Relaxed structures: Y4Zr3O12

Films of Y4Zr3O12 were cut with (0001) or (10-11) faces. Each has the bulk's composition, and bare surfaces. Indices refer to the conventional cell of the ordered crystal (R-3). The in-plane lattice was held at the bulk's, and all atoms relaxed.

Y4Zr3O12 (R-3), relaxed in PBEsol (Quantum ESPRESSO):
{"group": "R-3", "cell": {"a": 5.625, "c": 26.392}, "sites": [["O", "18f", 0.0028, 0.6127, 0.2901], ["O", "18f", 0.0271, 0.3995, 0.8756], ["Y", "6c", 0, 0, 0.145], ["Y", "6c", 0, 0, 0.2737], ["Zr", "3a", 0, 0, 0], ["Zr", "6c", 0, 0, 0.423]]}

Y4Zr3O12 (R-3), relaxed in r2SCAN (VASP):
{"group": "R-3", "cell": {"a": 5.654, "c": 26.612}, "sites": [["O", "18f", 0.0035, 0.6131, 0.2905], ["O", "18f", 0.0258, 0.3976, 0.876], ["Y", "6c", 0, 0, 0.1458], ["Y", "6c", 0, 0, 0.2743], ["Zr", "3a", 0, 0, 0], ["Zr", "6c", 0, 0, 0.4225]]}

The (0001) surface of Y4Zr3O12 (R-3), 8.8 Å film, relaxed in HSE06 (VASP):
19
Lattice="5.6271 0 0 -2.8136 4.8732 0 0 0 20.6564" pbc="T T F"
O 3.862 0.224 6.89
O 1.076 1.417 6.89
O 3.502 3.233 6.89
Y 0 3.249 7.12
Zr 2.814 1.624 7.863
Y 0 0 8.219
O -0.944 1.911 9.001
O 1.631 3.1 9.001
O -0.686 4.735 9.001
Zr 0 3.249 10.328
O 0.686 1.762 11.655
O -1.631 3.398 11.655
O 0.944 4.587 11.655
Y 2.814 1.624 12.438
Zr 0 0 12.794
Y 0 3.249 13.536
O 1.737 0.208 13.766
O 4.578 1.401 13.766
O 2.125 3.265 13.766

The (0001) surface of Y4Zr3O12 (R-3), 8.8 Å film, relaxed in PBEsol (Quantum ESPRESSO):
19
Lattice="5.6252 0 0 -2.8126 4.8716 0 0 0 20.6564" pbc="T T F"
O 3.87 0.219 6.895
O 1.068 1.411 6.895
O 3.5 3.241 6.895
Y 0 3.248 7.152
Zr 2.813 1.624 7.856
Y 0 0 8.24
O -0.947 1.913 9.004
O 1.629 3.095 9.004
O -0.683 4.735 9.004
Zr 0 3.248 10.328
O 0.683 1.76 11.653
O -1.629 3.4 11.653
O 0.947 4.583 11.653
Y 2.813 1.624 12.416
Zr 0 0 12.8
Y 0 3.248 13.505
O 1.745 0.213 13.761
O 4.568 1.404 13.761
O 2.125 3.254 13.761

The (0001) surface of Y4Zr3O12 (R-3), 8.8 Å film, relaxed in r2SCAN (VASP):
19
Lattice="5.6534 0 0 -2.8267 4.896 0 0 0 20.6564" pbc="T T F"
O 3.885 0.223 6.885
O 1.078 1.42 6.885
O 3.518 3.253 6.885
Y 0 3.264 7.115
Zr 2.827 1.632 7.854
Y 0 0 8.234
O -0.952 1.921 9.002
O 1.639 3.111 9.002
O -0.687 4.76 9.002
Zr 0 3.264 10.328
O 0.687 1.768 11.655
O -1.639 3.417 11.655
O 0.952 4.607 11.655
Y 2.827 1.632 12.423
Zr 0 0 12.802
Y 0 3.264 13.541
O 1.749 0.212 13.772
O 4.596 1.409 13.772
O 2.135 3.275 13.772

The (10-11) surface of Y4Zr3O12 (R-3), 9.6 Å film, relaxed in HSE06 (VASP):
38
Lattice="9.4806 0.0325 0 -1.6884 5.3679 0 0 0 22.3556" pbc="T T F"
O 7.996 1.224 6.578
O 3.096 5.076 6.715
Y 5.289 4.729 7.017
Zr 3.008 0.699 7.162
O 0.376 4.289 7.267
O 1.425 1.888 7.569
O 4.197 2.539 7.555
Zr -0.756 2.569 7.714
O 6.892 3.591 8.19
Y 2.486 3.616 8.373
O 3.559 0.338 9.033
O 4.887 5.387 9.006
Y 5.351 1.841 9.379
O 8.825 1.753 9.529
Zr 6.575 5.049 10.166
O 3.255 2.842 10.4
O -0.954 4.823 10.414
Y 2.535 0.635 10.947
O 6.35 3.123 10.922
O 4.85 0.4 11.433
Y -0.816 2.855 11.408
O 0.985 4.035 11.941
O 7.945 0.68 11.956
Zr 2.936 3.842 12.19
O 2.374 1.769 12.827
Y 5.849 1.681 12.976
O 7.64 3.185 13.322
O 4.625 3.503 13.35
Y 7.025 5.275 13.983
O 2.619 5.299 14.165
Zr 2.475 0.921 14.642
O 7.003 0.983 14.8
O 0.294 1.602 14.787
O -0.346 4.569 15.089
Zr 8.192 2.823 15.193
Y 4.222 4.161 15.339
O 6.416 3.815 15.641
O 3.203 2.298 15.777

The (10-11) surface of Y4Zr3O12 (R-3), 9.6 Å film, relaxed in PBEsol (Quantum ESPRESSO):
38
Lattice="9.3775 0.0011 0 -1.6878 5.366 0 0 0 22.3556" pbc="T T F"
O 7.91 1.196 6.592
O 3.056 5.062 6.714
Y 5.227 4.691 7.025
Zr 2.977 0.704 7.162
O 0.349 4.284 7.28
O 4.146 2.53 7.539
O 1.385 1.881 7.606
Zr -0.751 2.561 7.75
O 6.781 3.53 8.238
Y 2.45 3.619 8.381
O 3.53 0.343 9.029
O 4.795 5.334 9.009
Y 5.308 1.831 9.373
O 8.729 1.691 9.561
Zr 6.479 5 10.18
O 3.216 2.841 10.387
O -0.94 4.773 10.362
Y 2.497 0.639 10.931
O 6.268 3.083 10.96
O 4.798 0.397 11.395
Y -0.809 2.841 11.424
O 7.85 0.64 11.969
O 0.941 4.073 11.994
Zr 2.899 3.847 12.176
O 2.338 1.789 12.795
Y 5.758 1.65 12.983
O 7.536 3.138 13.327
O 4.583 3.512 13.347
Y 6.929 5.228 13.975
O 2.597 5.317 14.118
Zr 2.44 0.919 14.606
O 0.303 1.599 14.75
O 6.921 0.951 14.817
O -0.348 4.562 15.076
Zr 8.089 2.776 15.194
Y 4.152 4.155 15.331
O 6.322 3.785 15.642
O 3.157 2.285 15.764

The (10-11) surface of Y4Zr3O12 (R-3), 9.6 Å film, relaxed in r2SCAN (VASP):
38
Lattice="9.4531 0.0101 0 -1.6962 5.3929 0 0 0 22.3556" pbc="T T F"
O 7.978 1.205 6.578
O 3.083 5.099 6.693
Y 5.272 4.717 6.997
Zr 2.998 0.706 7.143
O 0.357 4.311 7.258
O 4.186 2.547 7.53
O 1.41 1.898 7.585
Zr -0.75 2.576 7.726
O 6.854 3.562 8.21
Y 2.481 3.642 8.372
O 3.554 0.345 9.02
O 4.848 5.366 8.999
Y 5.352 1.833 9.368
O 8.805 1.717 9.546
Zr 6.545 5.032 10.166
O 3.232 2.862 10.392
O -0.945 4.801 10.365
Y 2.511 0.646 10.929
O 6.323 3.105 10.945
O 4.836 0.404 11.41
Y -0.805 2.853 11.427
O 7.927 0.648 11.964
O 0.954 4.092 11.991
Zr 2.918 3.871 12.19
O 2.354 1.793 12.81
Y 5.806 1.676 12.988
O 7.605 3.165 13.336
O 4.615 3.537 13.357
Y 6.981 5.261 13.984
O 2.608 5.341 14.145
Zr 2.456 0.924 14.629
O 6.973 0.963 14.826
O 0.296 1.602 14.77
O -0.347 4.582 15.098
Zr 8.161 2.804 15.213
Y 4.19 4.185 15.359
O 6.38 3.804 15.663
O 3.181 2.305 15.778
